Relaxed structures from a DFT study of Al on In's site in In2O3 (Ia-3); S6-symmetric In site

They can include metastable forms, forms that only their symmetry keeps from distorting, and reference structures, such as a clean host or a free molecule. Many lattices were held, and may come from another functional.

A supercell with the defect (1 Al, 31 In and 48 O atoms, charge +2), relaxed in r2SCAN:
80
Lattice="0 0 -10.1756 0 10.1756 0 10.1756 0 0" pbc="T T T"
In 5.116 0.033 -10.172
In 5.124 5.086 -10.172
In 7.639 2.242 -10.057
In 2.55 2.889 -10.147
Al 0.03 0.082 -9.972
In 2.699 7.923 -10.038
O 8.865 8.947 -9.289
O 3.717 1.359 -9.22
O 6.532 3.778 -9.17
O 1.441 6.483 -9.209
O 9.331 1.356 -8.971
O 1.315 9.328 -9.013
O 0.967 3.705 -8.82
O 8.842 6.098 -8.792
O 6.074 6.559 -8.842
O 4.149 8.8 -8.783
O 6.469 0.996 -8.725
O 3.746 4.132 -8.743
In 0.012 7.662 -8.021
In 5.084 2.574 -7.941
In 2.874 0.033 -7.659
In 2.209 5.095 -7.602
In 7.303 5.127 -7.626
In 7.988 10.144 -7.649
In 0.011 2.546 -7.312
In 5.076 7.622 -7.261
O 1.335 0.944 -6.525
O 8.84 4.117 -6.539
O 3.737 6.072 -6.494
O 9.229 8.748 -6.48
O 6.414 9.204 -6.528
O 4.098 1.43 -6.43
O 6.068 3.669 -6.423
O 0.97 6.542 -6.442
O 8.76 1.351 -6.134
O 1.427 3.73 -6.06
O 6.495 6.418 -6.066
O 3.592 8.849 -6.057
In 10.17 0.004 -5.103
In 2.562 2.211 -5.087
In 7.636 2.877 -5.11
In -0.001 5.08 -5.105
In 5.079 5.075 -5.084
In 2.522 7.302 -5.052
In 7.596 7.957 -5.15
In 5.054 10.171 -5.093
O 6.516 1.324 -4.131
O 3.668 3.736 -4.103
O 8.705 6.406 -4.148
O 1.394 8.832 -3.935
O 5.997 8.719 -3.759
O 8.745 9.2 -3.81
O 0.978 1.442 -3.739
O 9.214 3.64 -3.738
O 6.44 4.102 -3.667
O 1.314 6.063 -3.654
O 4.094 6.496 -3.735
O 3.755 0.981 -3.606
In 10.055 7.63 -2.977
In 5.132 2.545 -2.877
In 2.89 5.071 -2.554
In 7.977 5.058 -2.558
In 7.245 10.1 -2.611
In 2.158 0.114 -2.485
In 0.072 2.563 -2.196
In 5.068 7.597 -2.211
O 9.142 0.456 -1.517
O 10.142 9.476 -1.501
O 1.373 4.109 -1.409
O 6.488 6.066 -1.418
O 9.272 6.52 -1.362
O 3.564 9.179 -1.369
O 6.271 1.418 -1.345
O 4.148 3.628 -1.327
O 8.785 3.611 -0.989
O 3.691 6.413 -0.963
O 6.437 8.828 -0.983
O 1.309 1.31 -0.788
In 0.015 5.09 -0.003
In 7.665 7.35 -0.009

A supercell with the defect (1 Al, 63 In and 96 O atoms, charge +2), relaxed in r2SCAN:
160
Lattice="-10.1756 -10.1756 0 -10.1756 0 -10.1756 0 -10.1756 -10.1756" pbc="T T T"
Al -10.142 -10.092 -20.133
O -11.472 -11.399 -19.433
O -14.258 -13.799 -19.011
O -16.598 -16.221 -18.916
In -13.048 -15.238 -17.816
In -12.366 -10.216 -17.804
In -15.27 -12.725 -17.451
In -10.162 -7.639 -17.479
O -16.611 -14.28 -16.671
O -13.925 -11.155 -16.678
O -8.846 -9.233 -16.727
O -16.246 -18.913 -16.616
O -14.278 -16.682 -16.612
O -11.137 -11.614 -16.62
O -11.597 -8.836 -16.298
O -18.92 -16.619 -16.237
O -13.839 -13.923 -16.228
In -12.714 -17.463 -15.277
In -15.264 -15.272 -15.269
In -12.728 -12.387 -15.254
In -10.178 -10.184 -15.263
In -7.625 -7.977 -15.261
In -10.175 -5.104 -15.274
In -17.825 -13.054 -15.227
In -15.277 -10.181 -15.248
O -13.835 -19.023 -14.303
O -16.679 -16.616 -14.288
O -11.601 -13.925 -14.289
O -8.754 -11.523 -14.29
O -13.839 -8.837 -14.301
O -11.135 -16.704 -13.907
O -16.251 -13.853 -13.91
O -14.314 -11.605 -13.906
O -9.2 -8.755 -13.939
O -11.148 -6.523 -13.93
O -13.911 -16.248 -13.845
O -19.035 -14.282 -13.826
O -8.832 -14.302 -13.841
O -11.531 -11.155 -13.842
O -6.414 -9.204 -13.824
In -15.227 -17.82 -13.06
In -10.175 -12.735 -13.059
In -2.926 -10.248 -12.783
In -17.469 -15.289 -12.735
In -12.372 -15.29 -12.732
In -13.072 -10.177 -12.724
In -7.967 -10.184 -12.722
In -12.378 -5.095 -12.726
In -10.111 -17.785 -12.36
In -15.282 -12.743 -12.388
In -5.09 -12.732 -12.374
In -10.17 -7.636 -12.388
O -11.211 -19.871 -11.686
O -8.816 -16.24 -11.585
O -13.909 -14.313 -11.606
O -16.819 -11.193 -11.558
O -6.409 -11.128 -11.588
O -11.529 -9.197 -11.611
O -8.816 -6.064 -11.6
O -11.15 -13.902 -11.522
O -9.199 -11.616 -11.524
O -14.301 -8.758 -11.525
O -3.909 -8.754 -11.521
O -6.027 -6.555 -11.516
O -11.062 -3.596 -11.529
O -11.578 -16.766 -11.156
O -13.925 -11.533 -11.15
O -3.651 -11.513 -11.153
O -8.747 -8.833 -11.157
O -11.589 -6.409 -11.158
O -16.673 -13.947 -11.144
O -6.498 -13.913 -11.14
In -10.169 -15.269 -10.161
In -12.738 -13.07 -10.182
In -7.619 -12.368 -10.169
In -10.175 -10.178 -10.191
In -5.057 -10.178 -10.165
In -15.269 -10.147 -10.18
In -12.71 -7.962 -10.181
In -7.625 -7.3 -10.178
In -15.239 -5.069 -10.17
In -10.162 -5.084 -10.19
In -5.072 -5.113 -10.18
In -12.663 -2.824 -10.181
In -7.629 -17.453 -10.144
In -2.545 -7.956 -10.056
In -17.666 -12.442 -10.045
O -8.743 -13.915 -9.201
O -11.613 -11.525 -9.242
O -16.67 -8.82 -9.213
O -6.475 -8.83 -9.209
O -13.818 -6.414 -9.208
O -3.658 -6.421 -9.171
O -8.739 -3.699 -9.207
O -0.85 -8.824 -8.96
O -8.86 -0.857 -9.01
O -9.21 -16.672 -8.816
O -11.528 -14.3 -8.761
O -14.312 -13.834 -8.838
O -16.213 -11.568 -8.8
O -6.046 -11.59 -8.815
O -8.828 -11.136 -8.758
O -13.913 -9.19 -8.76
O -11.134 -8.746 -8.844
O -9.199 -6.489 -8.834
O -6.435 -6.058 -8.753
O -11.501 -4.07 -8.779
O -3.71 -9.198 -8.718
In -10.17 -12.719 -7.994
In -15.246 -7.613 -7.973
In -10.167 -2.515 -8.003
In -5.106 -7.621 -7.945
In -12.372 -10.171 -7.655
In -17.473 -10.139 -7.661
In -7.966 -15.248 -7.617
In -7.289 -10.181 -7.628
In -7.973 -5.098 -7.616
In -2.887 -5.076 -7.619
In -10.177 -7.625 -7.297
In -5.09 -2.552 -7.273
O -11.134 -11.595 -6.469
O -13.931 -11.141 -6.539
O -8.827 -9.209 -6.487
O -1.342 -6.077 -6.531
O -11.512 -6.041 -6.523
O -6.435 -4.117 -6.512
O -9.201 -3.647 -6.459
O -9.21 -13.822 -6.414
O -6.065 -8.759 -6.421
O -4.12 -6.513 -6.422
O -11.597 -8.822 -6.073
O -8.753 -6.436 -6.058
O -3.677 -3.755 -6.071
O -6.546 -1.335 -6.091
O -6.551 -11.514 -6.024
In -12.748 -12.384 -5.156
In -10.182 -10.166 -5.104
In -7.621 -7.966 -5.09
In -2.545 -7.301 -5.099
In -10.176 -5.08 -5.095
In -5.095 -5.094 -5.079
In -7.636 -2.885 -5.087
In -5.109 0 -5.11
O -6.519 -6.433 -4.109
O -1.47 -3.763 -4.147
O -8.779 -11.516 -3.938
O -11.597 -11.146 -3.802
O -4.159 -1.454 -3.772
O -9.207 -8.727 -3.721
O -3.745 -6.064 -3.661
O -6.065 -3.666 -3.743
O -6.443 -9.198 -3.622
In -10.294 -12.708 -2.98
In -5.083 -7.62 -2.884
In -8.029 -10.055 -2.483
In -7.28 -5.081 -2.538
O -10.224 -10.859 -1.487
O -3.695 -4.09 -1.417
O -6.057 -6.509 -1.332
O -8.866 -8.867 -0.776

A supercell with the defect (1 Al, 31 In and 48 O atoms, charge +2), relaxed in HSE06:
80
Lattice="0 0 -10.1514 0 10.1514 0 10.1514 0 0" pbc="T T T"
In 5.105 0.03 -10.145
In 2.547 2.881 -10.123
In 5.115 5.069 -10.148
In 7.619 2.23 -10.043
In 2.704 7.898 -10.006
Al 0.038 0.078 -9.935
O 8.837 8.919 -9.252
O 3.71 1.352 -9.194
O 1.44 6.468 -9.185
O 6.518 3.762 -9.149
O 9.308 1.353 -8.953
O 1.317 9.295 -8.988
O 0.969 3.695 -8.801
O 8.822 6.08 -8.775
O 6.062 6.537 -8.82
O 4.14 8.777 -8.755
O 6.457 0.993 -8.706
O 3.739 4.116 -8.723
In 0.009 7.636 -8
In 5.075 2.565 -7.924
In 2.872 0.032 -7.636
In 2.205 5.08 -7.585
In 7.286 5.109 -7.611
In 7.97 10.118 -7.627
In 0.014 2.539 -7.294
In 5.068 7.599 -7.241
O 1.333 0.94 -6.509
O 8.82 4.104 -6.524
O 3.73 6.058 -6.478
O 9.209 8.727 -6.464
O 6.4 9.176 -6.509
O 4.089 1.424 -6.415
O 6.057 3.659 -6.41
O 0.973 6.523 -6.427
O 8.742 1.348 -6.124
O 1.425 3.718 -6.05
O 6.482 6.4 -6.055
O 3.584 8.824 -6.039
In 10.144 0.005 -5.089
In 2.557 2.205 -5.076
In 7.619 2.87 -5.099
In 0.002 5.064 -5.093
In 5.069 5.06 -5.073
In 7.578 7.936 -5.138
In 5.043 10.145 -5.081
In 2.517 7.28 -5.037
O 6.498 1.321 -4.122
O 3.661 3.726 -4.094
O 8.686 6.387 -4.139
O 1.385 8.808 -3.909
O 8.721 9.171 -3.806
O 0.982 1.438 -3.732
O 9.192 3.63 -3.731
O 6.426 4.089 -3.66
O 4.085 6.477 -3.725
O 5.981 8.698 -3.748
O 3.748 0.981 -3.601
O 1.313 6.048 -3.649
In 10.024 7.61 -2.976
In 5.119 2.54 -2.873
In 7.961 5.043 -2.554
In 7.22 10.075 -2.609
In 2.161 0.116 -2.483
In 2.885 5.057 -2.549
In 0.074 2.555 -2.192
In 5.059 7.574 -2.203
O 9.104 0.487 -1.552
O 10.056 9.494 -1.488
O 1.372 4.095 -1.406
O 6.478 6.048 -1.414
O 9.254 6.507 -1.362
O 3.549 9.152 -1.36
O 6.246 1.41 -1.342
O 4.137 3.621 -1.326
O 8.767 3.602 -0.99
O 3.689 6.396 -0.961
O 6.42 8.804 -0.982
O 1.317 1.303 -0.797
In 0.019 5.076 -0.005
In 7.648 7.327 -0.01

A supercell with the defect (1 Al, 31 In and 48 O atoms, charge +2), relaxed in PBEsol:
80
Lattice="0 0 -10.1698 0 10.1698 0 10.1698 0 0" pbc="T T T"
In 5.114 0.033 -10.169
In 5.121 5.083 -10.166
In 7.633 2.239 -10.051
In 2.55 2.889 -10.141
Al 0.036 0.082 -9.965
In 2.701 7.918 -10.029
O 8.861 8.94 -9.286
O 3.716 1.357 -9.211
O 6.525 3.773 -9.163
O 1.439 6.476 -9.204
O 9.321 1.358 -8.962
O 1.319 9.314 -8.999
O 0.97 3.702 -8.815
O 8.838 6.093 -8.788
O 6.074 6.551 -8.837
O 4.151 8.795 -8.778
O 6.464 0.994 -8.721
O 3.745 4.128 -8.74
In 0.013 7.655 -8.019
In 5.082 2.571 -7.938
In 2.877 0.031 -7.652
In 2.206 5.092 -7.599
In 7.298 5.121 -7.622
In 7.986 10.137 -7.645
In 0.011 2.545 -7.304
In 5.075 7.615 -7.256
O 1.336 0.946 -6.52
O 8.835 4.111 -6.532
O 3.735 6.068 -6.488
O 9.223 8.742 -6.478
O 6.411 9.197 -6.523
O 4.096 1.426 -6.426
O 6.068 3.667 -6.419
O 0.971 6.535 -6.439
O 8.758 1.348 -6.13
O 1.426 3.727 -6.058
O 6.489 6.411 -6.064
O 3.595 8.84 -6.056
In 10.165 0.001 -5.101
In 2.561 2.207 -5.083
In 7.633 2.874 -5.105
In 0 5.076 -5.101
In 5.076 5.069 -5.081
In 7.592 7.952 -5.149
In 5.051 10.163 -5.09
In 2.521 7.294 -5.05
O 6.509 1.322 -4.127
O 3.668 3.732 -4.099
O 8.7 6.4 -4.147
O 1.393 8.825 -3.936
O 5.995 8.712 -3.759
O 8.74 9.189 -3.812
O 0.979 1.439 -3.739
O 9.208 3.638 -3.735
O 6.436 4.096 -3.666
O 1.314 6.061 -3.652
O 4.091 6.489 -3.734
O 3.752 0.979 -3.607
In 10.048 7.624 -2.977
In 5.128 2.542 -2.876
In 2.889 5.066 -2.553
In 7.974 5.054 -2.557
In 7.239 10.092 -2.611
In 2.155 0.11 -2.484
In 0.07 2.556 -2.193
In 5.065 7.592 -2.208
O 9.141 0.456 -1.535
O 10.133 9.48 -1.514
O 1.37 4.102 -1.407
O 6.483 6.062 -1.417
O 9.26 6.513 -1.362
O 3.567 9.172 -1.368
O 6.266 1.415 -1.344
O 4.143 3.629 -1.327
O 8.78 3.609 -0.989
O 3.689 6.408 -0.965
O 6.434 8.822 -0.985
O 1.312 1.306 -0.783
In 0.015 5.084 -0.004
In 7.661 7.341 -0.01
